Relaxed structures: K2SnBr6

Biaxial strain was applied to K2SnBr6 in the (001) plane. Positive strain is tensile. Indices refer to the conventional cell of the ordered crystal (P21/c). The atoms and the rest of the lattice relaxed, so that the only stress is the imposed one.

K2SnBr6 (P21/c), relaxed in r2SCAN (VASP):
{"group": "P2_1/c", "cell": {"a": 7.456, "b": 7.698, "c": 12.863, "beta": 124.93}, "sites": [["Br", "4e", 0.172, 0.0053, 0.2437], ["Br", "4e", 0.2254, 0.7171, 0.0321], ["Br", "4e", 0.3237, 0.1941, 0.0383], ["K", "4e", 0.2701, 0.0671, 0.7511], ["Sn", "2a", 0, 0, 0]]}

K2SnBr6 (P21/c), -0.5% biaxial strain in the (001) plane, relaxed in r2SCAN (VASP):
{"group": "P2_1/c", "cell": {"a": 7.42, "b": 7.66, "c": 12.884, "beta": 124.62}, "sites": [["Br", "4e", 0.172, 0.0043, 0.2427], ["Br", "4e", 0.2252, 0.7158, 0.0309], ["Br", "4e", 0.3244, 0.1948, 0.0376], ["K", "4e", 0.2713, 0.0663, 0.751], ["Sn", "2a", 0, 0, 0]]}

K2SnBr6 (P21/c), -0.5% biaxial strain in the (001) plane, relaxed in PBEsol (VASP):
{"group": "P2_1/c", "cell": {"a": 7.348, "b": 7.541, "c": 12.779, "beta": 124.63}, "sites": [["Br", "4e", 0.1774, 0.0021, 0.2449], ["Br", "4e", 0.2283, 0.7137, 0.0288], ["Br", "4e", 0.3245, 0.1999, 0.0367], ["K", "4e", 0.2702, 0.0632, 0.7514], ["Sn", "2a", 0, 0, 0]]}

K2SnBr6 (P21/c), -1% biaxial strain in the (001) plane, relaxed in r2SCAN (VASP):
{"group": "P2_1/c", "cell": {"a": 7.383, "b": 7.621, "c": 12.908, "beta": 124.3}, "sites": [["Br", "4e", 0.1723, 0.0032, 0.2418], ["Br", "4e", 0.225, 0.7143, 0.0297], ["Br", "4e", 0.325, 0.1955, 0.0367], ["K", "4e", 0.2724, 0.0655, 0.7509], ["Sn", "2a", 0, 0, 0]]}

K2SnBr6 (P21/c), -1% biaxial strain in the (001) plane, relaxed in PBEsol (VASP):
{"group": "P2_1/c", "cell": {"a": 7.311, "b": 7.503, "c": 12.808, "beta": 124.27}, "sites": [["Br", "4e", 0.1774, 0.0009, 0.2437], ["Br", "4e", 0.2272, 0.7118, 0.0274], ["Br", "4e", 0.3255, 0.2, 0.0359], ["K", "4e", 0.2716, 0.0627, 0.7512], ["Sn", "2a", 0, 0, 0]]}

K2SnBr6 (P21/c), -1.5% biaxial strain in the (001) plane, relaxed in r2SCAN (VASP):
{"group": "P2_1/c", "cell": {"a": 7.346, "b": 7.583, "c": 12.935, "beta": 124.0}, "sites": [["Br", "4e", 0.1726, 0.0022, 0.2408], ["Br", "4e", 0.2246, 0.7128, 0.0285], ["Br", "4e", 0.3257, 0.1961, 0.0359], ["K", "4e", 0.2733, 0.0645, 0.7507], ["Sn", "2a", 0, 0, 0]]}

K2SnBr6 (P21/c), -1.5% biaxial strain in the (001) plane, relaxed in PBEsol (VASP):
{"group": "P2_1/c", "cell": {"a": 7.274, "b": 7.465, "c": 12.835, "beta": 123.94}, "sites": [["Br", "4e", 0.1777, 0.5002, 0.7427], ["Br", "4e", 0.2264, 0.7101, 0.0261], ["Br", "4e", 0.3264, 0.2003, 0.035], ["K", "4e", 0.2726, 0.0618, 0.7509], ["Sn", "2a", 0, 0, 0]]}

K2SnBr6 (P21/c), -1.5% biaxial strain in the (001) plane, other dimensions held, relaxed in r2SCAN (VASP):
{"group": "P2_1/c", "cell": {"a": 7.346, "b": 7.583, "c": 12.801, "beta": 124.52}, "sites": [["Br", "4e", 0.1758, 0.003, 0.2441], ["Br", "4e", 0.227, 0.7138, 0.0296], ["Br", "4e", 0.3252, 0.1975, 0.0363], ["K", "4e", 0.2711, 0.0642, 0.7507], ["Sn", "2a", 0, 0, 0]]}

K2SnBr6 (P21/c), -1.5% biaxial strain in the (001) plane, other dimensions held, relaxed in PBEsol (VASP):
{"group": "P2_1/c", "cell": {"a": 7.274, "b": 7.465, "c": 12.697, "beta": 124.54}, "sites": [["Br", "4e", 0.1811, 0.0009, 0.2463], ["Br", "4e", 0.2298, 0.7115, 0.0277], ["Br", "4e", 0.3255, 0.2023, 0.0354], ["K", "4e", 0.2699, 0.0609, 0.751], ["Sn", "2a", 0, 0, 0]]}
